Ba7Fe2Al2Si9 (Fmm2)

The starting structure is that of Ba7Al4Ge9 (Fmm2), with the Al on one of its sites replaced by Fe, and Ge replaced by Si.

VASP relaxed the atoms and the lattice in PBE, with PBE PAW potentials (Al, Si, Fe_pv, Ba_sv_GW), a 520 eV cutoff, Gaussian smearing of 0.1 eV and 4×4×4 k-points along the computed cell's own vectors. The spins are collinear and spin–orbit coupling is left out, so no moment has an orbital part. An atom's moment is the part within a sphere round it, so the atoms' moments needn't add up to the cell's. In a test, such moments on V to Ni lay typically 0.2 to 0.4 μB from measured ordered moments. In a test, a search of spin orders like the one below ended with antiparallel spins for three in four known antiferromagnets, and with parallel ones for seven in eight ferromagnets.

Computing times, on virtual CPUs of a shared Intel Xeon server
Method | k-points | Work | Runs | Total CPU time
PBE (VASP) | 4×4×4 | 1 cell of 20 atoms, relaxed | 9 | 12 h
A total includes any relaxation, mostly from another method's geometry, and further runs for band edges, spin states, other properties or references, whose cells and meshes can differ.

The PBE formation energy is against the pure elements, each relaxed by the same method, and has no fitted corrections. In a test on known compounds, such values lay typically 0.05 eV per atom from measured enthalpies, and over 0.18 in one case of ten. It doesn't show whether the crystal is stable against other compounds.

Property | Method and value
Net spin moment of the 20-atom cell | PBE gives 0.00 μB
Formation energy | PBE gives −0.339 eV/atom
Volume | PBE gives 27.40 Å³ per atom

In PBE the state given has antiparallel spins that cancel, and no gap or one of under 0.1 eV. Its spins started with sizes of 3 μB on Fe. The crystal was first relaxed from a start with parallel spins, and one other pattern of signs was then tried at that geometry. That lay 67 meV per atom of Fe below the first state, so it was relaxed in its turn and is the one given. The first had parallel spins, with a net moment of 4.02 μB for this cell. An order that wasn't tried may lie lower. The relaxation kept the symmetry of the atoms and their starting spins. Any distortions of under 0.02 Å were then averaged out.

The crystal is orthorhombic (Fmm2). Its 20-atom cell in fractional coordinates:
a, b, c = 6.661, 6.661, 13.299 Å; α, β, γ = 101.5°, 78.5°, 78.24°
Al 0.5872 0.4128 0.4034
Al 0.9906 0.0094 0.5966
Si 0.6906 0.3094 0.7033
Si 0.0933 0.9067 0.3984
Si 0.843 0.8026 0
Si 0.1873 0.8127 0.7034
Si 0.8908 0.1092 0.2966
Si 0.1974 0.157 0
Si 0.237 0.763 0
Si 0.3939 0.6061 0.2967
Si 0.4918 0.5082 0.6016
Fe 0.0771 0.9229 0.8896
Fe 0.9667 0.0333 0.1104
Ba 0.6261 0.3739 0
Ba 0.1638 0.3738 0.7961
Ba 0.0404 0.4596 0.5
Ba 0.6262 0.8362 0.7961
Ba 0.9599 0.5777 0.2039
Ba 0.5404 0.9596 0.5
Ba 0.4223 0.0401 0.2039

Spin moments in μB, in the same order of atoms:
PBE: 0.00 0.00 0.00 0.01 0.00 −0.01 0.01 0.00 0.00 0.00 −0.01 1.95 −1.95 0.00 0.00 0.00 0.00 0.00 0.00 0.00